Crystal record: Cu4Ag2GaSn (Amm2)

Cu4Ag2GaSn was built from Cu6GaSn (P-6m2; itself made from Cu3Sn by substitution) by replacing 33.3% of the Cu by Ag in an ordered pattern.

We optimised the atoms and lattice with plane-wave r2SCAN in our DFT code, keeping the symmetry. For comparison we relaxed it with PBEsol (our DFT code) and the machine-learned potential PET-OMat-S.

Computing times, on virtual CPUs of a shared Intel Xeon (Granite Rapids) server
Method | k-points | One run
r2SCAN (our DFT code) | 9×9×10 | 3.5 min on 4 CPUs
r2SCAN (VASP) | 9×9×10 | not given
PBEsol (our DFT code) | 9×9×10 | 4.1 min on 2 CPUs
PET-OMat-S | n/a | under 1 s on 1 CPU
One run is the wall time to compute the 8-atom cell from scratch, at fixed geometry with those k-points, plus any analysis of its bands, orbitals and charges, which differs between methods.

The density of states is a broadened average over interpolated bands, and can be 20% or more from the value at the Fermi level itself.

The crystal is orthorhombic (Amm2). Its primitive cell in POSCAR format:
Cu4Ag2GaSn
1.0
3.1097 5.3861 0
-5.3989 -0.4737 0
0 0 4.2836
Ag Cu Ga Sn
2 4 1 1
Direct
0.2123 0.4246 0.5
0.4579 0.9158 0
0.5283 0.4684 0
0.9401 0.4684 0
0.7086 0.858 0.5
0.1493 0.858 0.5
0.6669 0.3339 0.5
0.0032 0.0064 0

At 0 K, PET-OMat-S finds no imaginary vibration in a supercell of 64 atoms. In r2SCAN it is unstable against its elements.

Property | Method and value
Formation energy (eV/atom) | r2SCAN gives 0.052, PBEsol gives 0.001, PET-OMat-S gives 0.015
Volume per atom (Å³) | r2SCAN gives 14.78, PBEsol gives 14.48, PET-OMat-S gives 15.26
Bulk modulus (GPa) | PET-OMat-S gives 97
Density of states within 0.4 eV of E_F (states/eV per atom) | r2SCAN gives 0.26, PBEsol gives 0.26

It has no band gap in r2SCAN.